Crystal record: PdNi6In3Sn2 (P-3m1)

This crystal was derived from PdNi6Cu3Sn2 (P-3m1; itself made from Ni2CuSn by substitution) by replacing Cu by Au, then replacing Au by In.

PBEsol: plane-wave DFT (VASP), gave the structure
SevenNet-l3i5: machine-learned potential, relaxed for itself
r2SCAN: meta-GGA DFT (VASP), relaxed for itself

Computing times, on virtual CPUs of a shared Intel Xeon server
Method | k-points | One run
PBEsol (VASP) | 8×8×3 | not given
r2SCAN (VASP) | 8×8×3 | not given
rMS-RPBEl (VASP) | 8×8×3 | not given
SevenNet-l3i5 | n/a | under 1 s on 1 CPU
PBEsol+DMFT (w2dynamics) | 10×10×4 | 11 min on 16 CPUs
One run is the wall time to compute the 12-atom cell from scratch, at fixed geometry with those k-points, plus any analysis of its bands, orbitals and charges, which differs between methods. DMFT's k-points and times are for primitive cells, which can have fewer atoms, and one run covers its bands and all the iterations of its loop.

The properties listed below are for a state with no moment on Ni. The density of states is a broadened average over interpolated bands, and can be 20% or more from the value at the Fermi level itself.

Property | PBEsol | SevenNet-l3i5 | r2SCAN
Formation energy (eV/atom) | −0.168 | −0.142 | −0.113
Volume per atom (Å³) | 14.62 | 15.34 | 14.85
Bulk modulus (GPa) | n/a | 122 | n/a
Density of states within 0.4 eV of E_F (states/eV per atom) | 0.53 | n/a | 0.51

It has no band gap in PBEsol, and the states at the Fermi level are mainly Ni d. Dynamical mean-field theory (PBEsol+DMFT in w2dynamics; U = 8.5 eV and J = 0.93 eV on Ni d; U = 5.1 eV and J = 0.7 eV on Pd d) describes the paramagnet at 600 K. Such results depend on U and J. The paramagnet is a Fermi liquid. It has a mass enhancement of 1.3 and no large unscreened d moment.

At 0 K, SevenNet-l3i5 finds a vibration that is very soft or unstable.

data_PdNi6In3Sn2
_symmetry_space_group_name_H-M 'P-3m1'
_symmetry_Int_Tables_number 164
_cell_length_a 4.327
_cell_length_b 4.327
_cell_length_c 10.823
_cell_angle_alpha 90
_cell_angle_beta 90
_cell_angle_gamma 120
loop_
_atom_site_label
_atom_site_fract_x
_atom_site_fract_y
_atom_site_fract_z
Ni1 0 0 0.2528
Ni2 0.6667 0.3333 0.4007
Ni3 0.3333 0.6667 0.1014
In1 0.6667 0.3333 0.1394
In2 0 0 0.5
Pd1 0 0 0
Sn1 0.3333 0.6667 0.3343